Ca2PbF6 (P-3m1)

The starting structure is that of CaF2 (Fm-3m), with 1/3 of the Ca replaced by Pb in one ordered arrangement.

Method
PBE: plane-wave DFT (Quantum ESPRESSO), gave the structure
PBE0@PBE: hybrid DFT (GPAW), at the PBE geometry
SevenNet-0: machine-learned potential, relaxed for itself

Computing times, on virtual CPUs of a shared server
Method | k-points | One run
PBE (Quantum ESPRESSO) | 8×8×3 | 2.2 min on 2 CPUs
PBE0@PBE (GPAW) | 4×4×2 | not given
SevenNet-0 | n/a | under 1 s on 1 CPU
One run is the wall time to compute the 9-atom cell from scratch, at fixed geometry with those k-points, plus any analysis of its bands, orbitals and charges, which differs between methods.

The PBE0@PBE k-mesh misses a band edge, which was reached by a step of 0.09 eV along the PBE bands. Spin-orbit coupling is left out of the properties listed below, though the crystal holds Pb.

Structure
The crystal is trigonal (P-3m1). Its primitive cell in POSCAR format:
Ca2PbF6
1.0
4.0171 0 0
-2.0086 3.4789 0
0 0 9.8399
F Ca Pb
6 2 1
Direct
0 0 0.7325
0.6667 0.3333 0.8991
0.6667 0.3333 0.4199
0.3333 0.6667 0.5801
0.3333 0.6667 0.1009
0 0 0.2675
0.6667 0.3333 0.6567
0.3333 0.6667 0.3433
0 0 0

Ca has 8 F at 2.33 to 2.44 Å; Pb has 8 F at 2.52 to 2.63 Å.

Stability
At 0 K, PBE finds no imaginary vibration at the zone centre.

Properties
Band gap (eV): PBE gives 4.83, PBE0@PBE gives 6.89
Formation energy (eV/atom): PBE gives −3.397, SevenNet-0 gives −3.375
Volume per atom (Å³): PBE gives 15.28, SevenNet-0 gives 15.17
Bulk modulus (GPa): PBE gives 72, SevenNet-0 gives 70
Harmonic-mean electron mass (m_e): PBE gives 0.753
Harmonic-mean hole mass (m_e): PBE gives 4.87
Shear modulus (GPa): PBE gives 29, SevenNet-0 gives 29
Highest TO phonon at Γ (cm⁻¹): PBE gives 374, SevenNet-0 gives 359

In PBE the gap is indirect; the valence edge is mainly F p and Pb s.